Relaxed structures: Ti2NiCu

A uniaxial stress strained Ti2NiCu along [001]. Positive strain is tensile. Indices refer to the conventional cell of the ordered crystal (P21/m). On the tetragonal axes of the simpler crystal in which Ni and Cu aren't told apart, [001] is of the type <101>. The atoms and the rest of the lattice relaxed, so that the only stress is the imposed one.

Ti2NiCu (P21/m), -0.75% uniaxial strain along [001], relaxed in LDA:
{"group": "P2_1/m", "cell": {"a": 6.039, "b": 3.029, "c": 6.41, "beta": 117.84}, "sites": [["Cu", "2e", 0.4292, 0.75, 0.1106], ["Ni", "2e", 0.064, 0.25, 0.8779], ["Ti", "2e", 0.1943, 0.75, 0.6512], ["Ti", "2e", 0.2921, 0.25, 0.3477]]}

Ti2NiCu (P21/m), +0.75% uniaxial strain along [001], relaxed in LDA:
{"group": "P2_1/m", "cell": {"a": 6.036, "b": 3.006, "c": 6.47, "beta": 117.41}, "sites": [["Cu", "2e", 0.3184, 0.25, 0.8912], ["Ni", "2e", 0.1859, 0.75, 0.1226], ["Ti", "2e", 0.0556, 0.25, 0.3478], ["Ti", "2e", 0.4559, 0.75, 0.6508]]}

Ti2NiCu (P21/m), +1.5% uniaxial strain along [001], relaxed in LDA:
{"group": "P2_1/m", "cell": {"a": 6.033, "b": 2.995, "c": 6.49, "beta": 116.99}, "sites": [["Cu", "2e", 0.3184, 0.25, 0.8922], ["Ni", "2e", 0.1858, 0.75, 0.1229], ["Ti", "2e", 0.0556, 0.25, 0.3478], ["Ti", "2e", 0.4554, 0.75, 0.6506]]}

Ti2NiCu (P21/m), +1.5% uniaxial strain along [001], other dimensions held, relaxed in LDA:
{"group": "P2_1/m", "cell": {"a": 6.058, "b": 3.017, "c": 6.482, "beta": 117.07}, "sites": [["Cu", "2e", 0.3183, 0.25, 0.8916], ["Ni", "2e", 0.1862, 0.75, 0.123], ["Ti", "2e", 0.0558, 0.25, 0.3473], ["Ti", "2e", 0.4558, 0.75, 0.651]]}
